Relaxed structures: CaCdZn

Films of CaCdZn with (010) faces were cut to different thicknesses. Each has the bulk's composition, and bare surfaces. Indices refer to the conventional cell of the ordered crystal (Ima2). The in-plane lattice was held at the bulk's, and all atoms relaxed.

The (010) surface of CaCdZn (Ima2), 4.0 Å film, relaxed in PBE (Quantum ESPRESSO):
6
Lattice="7.541 0 0 0 4.7787 0 0 0 16.2481" pbc="T T F"
Ca 7.48 1.195 6.752
Cd 2.416 3.584 7.234
Zn 5.186 3.584 7.551
Zn 5.186 1.195 8.697
Cd 2.416 1.195 9.015
Ca 7.48 3.584 9.496

The (010) surface of CaCdZn (Ima2), 8.0 Å film, relaxed in PBE (Quantum ESPRESSO):
12
Lattice="7.541 0 0 0 4.7787 0 0 0 20.2547" pbc="T T F"
Ca 7.296 1.195 6.645
Cd 2.339 3.584 6.973
Zn 5.139 3.584 7.727
Cd 2.467 1.195 8.694
Zn 5.279 1.195 8.894
Ca 0.103 3.584 9.554
Ca 3.874 3.584 10.7
Zn 1.508 1.195 11.361
Cd 6.238 1.195 11.561
Zn 1.369 3.584 12.528
Cd 6.109 3.584 13.282
Ca 3.525 1.195 13.609

The (010) surface of CaCdZn (Ima2), 12.0 Å film, relaxed in PBE (Quantum ESPRESSO):
18
Lattice="7.541 0 0 0 4.7787 0 0 0 24.2612" pbc="T T F"
Ca 7.379 1.195 6.74
Cd 2.362 3.584 7.193
Zn 5.242 3.584 7.682
Zn 5.131 1.195 8.742
Cd 2.335 1.195 8.865
Ca 0.079 3.584 9.733
Ca 3.802 3.584 10.579
Cd 6.107 1.195 11.329
Zn 1.497 1.195 11.552
Zn 1.497 3.584 12.71
Cd 6.107 3.584 12.932
Ca 3.802 1.195 13.682
Ca 0.079 1.195 14.529
Cd 2.335 3.584 15.396
Zn 5.131 3.584 15.519
Zn 5.242 1.195 16.579
Cd 2.362 1.195 17.068
Ca 7.379 3.584 17.521

The (010) surface of CaCdZn (Ima2), 16.0 Å film, relaxed in PBE (Quantum ESPRESSO):
24
Lattice="7.541 0 0 0 4.7787 0 0 0 28.2678" pbc="T T F"
Ca 7.361 1.195 6.765
Cd 2.353 3.584 7.193
Zn 5.22 3.584 7.732
Zn 5.135 1.195 8.773
Cd 2.349 1.195 8.852
Ca 0.069 3.584 9.745
Ca 3.794 3.584 10.614
Cd 6.099 1.195 11.366
Zn 1.515 1.195 11.547
Zn 1.463 3.584 12.678
Cd 6.07 3.584 12.959
Ca 3.817 1.195 13.79
Ca 0.047 1.195 14.478
Cd 2.3 3.584 15.309
Zn 5.234 3.584 15.59
Zn 5.286 1.195 16.721
Cd 2.328 1.195 16.901
Ca 0.023 3.584 17.654
Ca 3.839 3.584 18.523
Cd 6.12 1.195 19.416
Zn 1.365 1.195 19.495
Zn 1.449 3.584 20.536
Cd 6.124 3.584 21.075
Ca 3.591 1.195 21.502
